Crystal record: In7AlP2As6 (Pm)

The starting structure is that of InAs (F-43m), with 1/4 of the As replaced by P and 1/8 of the In replaced by Al in one ordered arrangement.

The geometry is from PBE (VASP, 500 eV cutoff) under symmetry constraints. Values from the machine-learned potential MACE-MPA-0 follow a separate relaxation.

Computing times, on virtual CPUs of a shared server
Method | k-points | One run
PBE (VASP) | 3×6×2 | 3.6 min on 4 CPUs
r2SCAN (VASP) | 3×6×2 | 6.1 min on 8 CPUs
MACE-MPA-0 | n/a | under 1 s on 1 CPU
One run is the wall time to compute the 16-atom cell from scratch, at fixed geometry with those k-points, plus any analysis of its bands, orbitals and charges, which differs between methods.

The formation energy's elemental references include orthorhombic P.

The crystal is monoclinic (Pm). Its primitive cell in extended XYZ format, in Å:
16
Lattice="8.6028 0 -0.0001 0 4.2896 0 -0.0001 0 12.1353" pbc="T T T"
Al 2.144 0 10.619
P 2.135 2.145 3.059
P 0.033 0 6.069
As 0.113 0 12.065
As 4.276 0 6.062
As 2.129 2.145 9.261
As 6.47 2.145 9.069
As 4.188 0 12.066
As 6.463 2.145 2.999
In 0.079 2.145 1.506
In 2.106 0 4.518
In 0.052 2.145 7.548
In 4.247 2.145 7.632
In 6.458 0 10.628
In 4.217 2.145 1.527
In 6.505 0 4.589

Al has 4 As at 2.49 to 2.54 Å.

At 0 K, PBE finds no imaginary vibration at the zone centre.

Method | Formation energy (eV/atom) | Bulk modulus (GPa)
PBE | −0.260 | n/a
MACE-MPA-0 | −0.266 | 59

The tight-binding model GFN1-xTB has no result, as it failed a test of convergence.